Relaxed structures: GaAl2B2N5

Biaxial strain was applied to GaAl2B2N5 in the (0001) plane. Positive strain is tensile. Indices refer to the conventional cell of the ordered crystal (R3m). The atoms and the rest of the lattice relaxed, so that the only stress is the imposed one.

GaAl2B2N5 (R3m), relaxed in PBEsol (VASP):
{"group": "R3m", "cell": {"a": 2.917, "c": 35.884}, "sites": [["Al", "3a", 0, 0, 0.0025], ["Al", "3a", 0, 0, 0.5972], ["B", "3a", 0, 0, 0.2016], ["B", "3a", 0, 0, 0.4027], ["Ga", "3a", 0, 0, 0.8], ["N", "3a", 0, 0, 0.0549], ["N", "3a", 0, 0, 0.2438], ["N", "3a", 0, 0, 0.4446], ["N", "3a", 0, 0, 0.6489], ["N", "3a", 0, 0, 0.8538]]}

GaAl2B2N5 (R3m), relaxed in r2SCAN (VASP):
{"group": "R3m", "cell": {"a": 2.923, "c": 35.825}, "sites": [["Al", "3a", 0, 0, 0.0022], ["Al", "3a", 0, 0, 0.5972], ["B", "3a", 0, 0, 0.2019], ["B", "3a", 0, 0, 0.4026], ["Ga", "3a", 0, 0, 0.8], ["N", "3a", 0, 0, 0.0545], ["N", "3a", 0, 0, 0.2443], ["N", "3a", 0, 0, 0.4445], ["N", "3a", 0, 0, 0.6489], ["N", "3a", 0, 0, 0.8539]]}

GaAl2B2N5 (R3m), -0.75% biaxial strain in the (0001) plane, relaxed in PBEsol (VASP):
{"group": "R3m", "cell": {"a": 2.895, "c": 35.974}, "sites": [["Al", "3a", 0, 0, 0.0026], ["Al", "3a", 0, 0, 0.5973], ["B", "3a", 0, 0, 0.2016], ["B", "3a", 0, 0, 0.4027], ["Ga", "3a", 0, 0, 0.8002], ["N", "3a", 0, 0, 0.0549], ["N", "3a", 0, 0, 0.2437], ["N", "3a", 0, 0, 0.4444], ["N", "3a", 0, 0, 0.6488], ["N", "3a", 0, 0, 0.8538]]}

GaAl2B2N5 (R3m), -0.75% biaxial strain in the (0001) plane, relaxed in r2SCAN (VASP):
{"group": "R3m", "cell": {"a": 2.901, "c": 35.909}, "sites": [["Al", "3a", 0, 0, 0.0023], ["Al", "3a", 0, 0, 0.5973], ["B", "3a", 0, 0, 0.2019], ["B", "3a", 0, 0, 0.4026], ["Ga", "3a", 0, 0, 0.8001], ["N", "3a", 0, 0, 0.0545], ["N", "3a", 0, 0, 0.2442], ["N", "3a", 0, 0, 0.4444], ["N", "3a", 0, 0, 0.6488], ["N", "3a", 0, 0, 0.8539]]}

GaAl2B2N5 (R3m), -1.5% biaxial strain in the (0001) plane, relaxed in PBEsol (VASP):
{"group": "R3m", "cell": {"a": 2.873, "c": 36.065}, "sites": [["Al", "3a", 0, 0, 0.0027], ["Al", "3a", 0, 0, 0.5974], ["B", "3a", 0, 0, 0.2015], ["B", "3a", 0, 0, 0.4026], ["Ga", "3a", 0, 0, 0.8004], ["N", "3a", 0, 0, 0.0549], ["N", "3a", 0, 0, 0.2436], ["N", "3a", 0, 0, 0.4443], ["N", "3a", 0, 0, 0.6487], ["N", "3a", 0, 0, 0.8539]]}

GaAl2B2N5 (R3m), -1.5% biaxial strain in the (0001) plane, relaxed in r2SCAN (VASP):
{"group": "R3m", "cell": {"a": 2.879, "c": 35.995}, "sites": [["Al", "3a", 0, 0, 0.4026], ["Al", "3a", 0, 0, 0.9975], ["B", "3a", 0, 0, 0.5975], ["B", "3a", 0, 0, 0.7981], ["Ga", "3a", 0, 0, 0.1998], ["N", "3a", 0, 0, 0.1461], ["N", "3a", 0, 0, 0.3512], ["N", "3a", 0, 0, 0.5557], ["N", "3a", 0, 0, 0.756], ["N", "3a", 0, 0, 0.9456]]}

GaAl2B2N5 (R3m), -2.25% biaxial strain in the (0001) plane, relaxed in PBEsol (VASP):
{"group": "R3m", "cell": {"a": 2.852, "c": 36.155}, "sites": [["Al", "3a", 0, 0, 0.4025], ["Al", "3a", 0, 0, 0.9971], ["B", "3a", 0, 0, 0.5974], ["B", "3a", 0, 0, 0.7985], ["Ga", "3a", 0, 0, 0.1995], ["N", "3a", 0, 0, 0.1461], ["N", "3a", 0, 0, 0.3514], ["N", "3a", 0, 0, 0.5558], ["N", "3a", 0, 0, 0.7565], ["N", "3a", 0, 0, 0.9452]]}

GaAl2B2N5 (R3m), -2.25% biaxial strain in the (0001) plane, relaxed in r2SCAN (VASP):
{"group": "R3m", "cell": {"a": 2.858, "c": 36.081}, "sites": [["Al", "3a", 0, 0, 0.0026], ["Al", "3a", 0, 0, 0.5975], ["B", "3a", 0, 0, 0.2019], ["B", "3a", 0, 0, 0.4025], ["Ga", "3a", 0, 0, 0.8004], ["N", "3a", 0, 0, 0.0544], ["N", "3a", 0, 0, 0.2439], ["N", "3a", 0, 0, 0.4441], ["N", "3a", 0, 0, 0.6487], ["N", "3a", 0, 0, 0.8539]]}

GaAl2B2N5 (R3m), -2.25% biaxial strain in the (0001) plane, other dimensions held, relaxed in PBEsol (VASP):
{"group": "R3m", "cell": {"a": 2.852, "c": 35.884}, "sites": [["Al", "3a", 0, 0, 0.4025], ["Al", "3a", 0, 0, 0.9972], ["B", "3a", 0, 0, 0.5975], ["B", "3a", 0, 0, 0.7985], ["Ga", "3a", 0, 0, 0.1995], ["N", "3a", 0, 0, 0.1461], ["N", "3a", 0, 0, 0.3513], ["N", "3a", 0, 0, 0.5558], ["N", "3a", 0, 0, 0.7564], ["N", "3a", 0, 0, 0.9451]]}

GaAl2B2N5 (R3m), -2.25% biaxial strain in the (0001) plane, other dimensions held, relaxed in r2SCAN (VASP):
{"group": "R3m", "cell": {"a": 2.858, "c": 35.825}, "sites": [["Al", "3a", 0, 0, 0.0025], ["Al", "3a", 0, 0, 0.5975], ["B", "3a", 0, 0, 0.2018], ["B", "3a", 0, 0, 0.4024], ["Ga", "3a", 0, 0, 0.8004], ["N", "3a", 0, 0, 0.0544], ["N", "3a", 0, 0, 0.244], ["N", "3a", 0, 0, 0.4442], ["N", "3a", 0, 0, 0.6487], ["N", "3a", 0, 0, 0.854]]}
